Relaxed structures: Y2ZrPd9

In Y2ZrPd9, one Pd atom in 18 (site 4 of 4) was replaced by In or Pt. All runs used one cell of 24 atoms, in which the atoms and the lattice relaxed.

In substituting for Pd (site 4 of 4) in Y2ZrPd9 (P4/mmm), 1 in 18, relaxed in r2SCAN:
24
Lattice="4.0059 4.1234 0 4.0059 -4.1234 0 0 4.1234 -12.375" pbc="T T T"
In 4.006 2.062 -10.372
Pd 2.003 4.123 -10.412
Pd 6.009 4.123 -10.412
Pd 4.006 6.185 -10.417
Pd 2.08 2.062 -8.291
Pd 5.932 2.062 -8.291
Y 4.006 -0.117 -8.134
Y 4.006 4.24 -8.134
Pd 2.003 0 -6.162
Pd 6.009 0 -6.162
Pd 4.006 2.062 -6.183
Pd 4.006 -2.062 -6.14
Y 4.006 -0.004 -4.124
Pd 2.007 2.062 -4.075
Pd 6.004 2.062 -4.075
Y 4.006 4.127 -4.124
Pd 4.006 -2.062 -1.977
Pd 2.003 0 -1.982
Pd 6.009 0 -1.982
Pd 4.006 2.062 -2.004
Zr 4.006 0.13 -0.132
Zr 4.006 3.993 -0.132
Pd 2.059 -2.062 -0.016
Pd 5.953 -2.062 -0.016

In substituting for Pd (site 4 of 4) in Y2ZrPd9 (P4/mmm), 1 in 18, relaxed in PBEsol:
24
Lattice="3.9752 4.0855 0 3.9752 -4.0855 0 0 4.0855 -12.2594" pbc="T T T"
In 3.975 2.043 -10.267
Pd 1.988 4.086 -10.309
Pd 5.963 4.086 -10.309
Pd 3.975 6.128 -10.313
Pd 2.056 2.043 -8.207
Pd 5.895 2.043 -8.207
Y 3.975 -0.11 -8.06
Y 3.975 4.196 -8.06
Pd 3.975 -2.043 -6.087
Pd 1.988 0 -6.107
Pd 5.963 0 -6.107
Pd 3.975 2.043 -6.127
Y 3.975 -0.003 -4.089
Y 3.975 4.089 -4.089
Pd 1.992 2.043 -4.041
Pd 5.959 2.043 -4.041
Pd 3.975 -2.043 -1.962
Pd 1.988 0 -1.969
Pd 5.963 0 -1.969
Pd 3.975 2.043 -1.987
Zr 3.975 0.121 -0.127
Zr 3.975 3.964 -0.127
Pd 2.039 -2.043 -0.017
Pd 5.912 -2.043 -0.017

Pt substituting for Pd (site 4 of 4) in Y2ZrPd9 (P4/mmm), 1 in 18, relaxed in r2SCAN:
24
Lattice="4.0664 4.0579 0 4.0664 -4.0579 0 0 4.0579 -12.1914" pbc="T T T"
Zr 4.066 0.014 -12.185
Zr 4.066 4.044 -12.185
Pt 4.066 2.029 -10.268
Pd 2.033 4.058 -10.256
Pd 6.1 4.058 -10.256
Pd 4.066 6.087 -10.258
Pd 2.036 2.029 -8.177
Pd 6.097 2.029 -8.177
Y 4.066 0.002 -8.137
Y 4.066 4.056 -8.137
Pd 2.033 0 -6.094
Pd 4.066 2.029 -6.089
Pd 2.033 4.058 -6.094
Pd 4.066 6.087 -6.1
Y 4.066 0.001 -4.053
Y 4.066 4.057 -4.053
Pd 2.032 2.029 -4.014
Pd 6.101 2.029 -4.014
Pd 4.066 -2.029 -1.939
Pd 2.033 0 -1.936
Pd 6.1 0 -1.936
Pd 4.066 2.029 -1.932
Pd 2.044 2.029 -0.004
Pd 6.089 2.029 -0.004

Pt substituting for Pd (site 4 of 4) in Y2ZrPd9 (P4/mmm), 1 in 18, relaxed in PBEsol:
24
Lattice="4.027 4.0256 0 4.027 -4.0256 0 0 4.0256 -12.0926" pbc="T T T"
Zr 4.027 0.01 -12.09
Zr 4.027 4.015 -12.09
Pt 4.027 2.013 -10.177
Pd 2.013 4.026 -10.167
Pd 6.04 4.026 -10.167
Pd 4.027 6.038 -10.168
Y 4.027 -0.001 -8.069
Pd 2.018 2.013 -8.107
Pd 6.036 2.013 -8.107
Y 4.027 4.026 -8.069
Pd 2.013 0 -6.044
Pd 6.04 0 -6.044
Pd 4.027 2.013 -6.041
Pd 4.027 6.038 -6.049
Y 4.027 0.001 -4.02
Pd 2.013 2.013 -3.984
Pd 6.041 2.013 -3.984
Y 4.027 4.025 -4.02
Pd 4.027 -2.013 -1.929
Pd 2.013 0 -1.926
Pd 6.04 0 -1.926
Pd 4.027 2.013 -1.922
Pd 2.021 2.013 -0.004
Pd 6.033 2.013 -0.004
